Computed properties of NiPt2B3 (C2/m)

NiPt2B3 was built from PtB (R-3m) by replacing 33.3% of the Pt by Ni in an ordered pattern.

We optimised the atoms and lattice with plane-wave r2SCAN, keeping the symmetry. For comparison we relaxed it with the hybrid HISS, PBEsol and the machine-learned potential PET-OMat-S.

Computing times, on virtual CPUs of a shared AMD EPYC server
Method | k-points | One run
r2SCAN | 7×7×5 | 68 s on 1 CPU
PBEsol | 7×7×5 | 51 s on 1 CPU
r2SCAN+rVV10 | 7×7×5 | 44 s on 1 CPU
HISS | 7×7×5 | 54 s on 6 CPUs
PET-OMat-S | n/a | under 1 s on 1 CPU
One run is the wall time to compute the 12-atom cell from scratch, at fixed geometry with those k-points, plus any analysis of its bands, orbitals and charges, which differs between methods.

The properties listed below are for a state with no moment on Ni. HISS tends to make a metal's bands too wide and its moments too large, so a GGA is often nearer to measurement. HISS is a doubly range-separated hybrid on PBE, with exact exchange only at middle range. The density of states is a broadened average over interpolated bands, and can be 20% or more from the value at the Fermi level itself.

Property | r2SCAN | HISS | PBEsol | PET-OMat-S
Formation energy (eV/atom) | −0.167 | n/a | −0.177 | −0.137
Volume per atom (Å³) | 10.64 | 10.42 | 10.47 | 10.89
Bulk modulus (GPa) | n/a | n/a | 219 | 182
Density of states within 0.4 eV of E_F (states/eV per atom) | 0.25 | 0.14 | 0.27 | n/a
Shear modulus (GPa) | n/a | n/a | 74 | 57
Debye temperature from elasticity (K) | n/a | n/a | 368 | 325

It has no band gap in r2SCAN, and the states at the Fermi level are mainly Pt d, B p and Ni d. It has none in HISS either.

At 0 K, r2SCAN finds no imaginary vibration at the zone centre. Its r2SCAN energy of mixing from PtB and NiB in the R-3m structure is −7 meV/atom.

The crystal is monoclinic (C2/m). Its primitive cell in extended XYZ format, in Å:
12
Lattice="0.0006 5.1193 -0.0213 4.4344 2.5602 -0.0426 -1.44 -0.8314 -5.6122" pbc="T T T"
B 1.49 0.86 -5.257
B 3.056 3.394 -5.181
B 0.034 3.509 -5.159
B -0.061 3.454 -0.495
B 1.504 0.868 -0.397
B 2.961 3.339 -0.517
Pt 1.47 4.266 -1.702
Pt -0.004 1.7 -1.681
Pt 1.525 2.582 -3.974
Pt 2.999 5.149 -3.995
Ni 2.91 1.68 -1.643
Ni 0.085 0.049 -4.012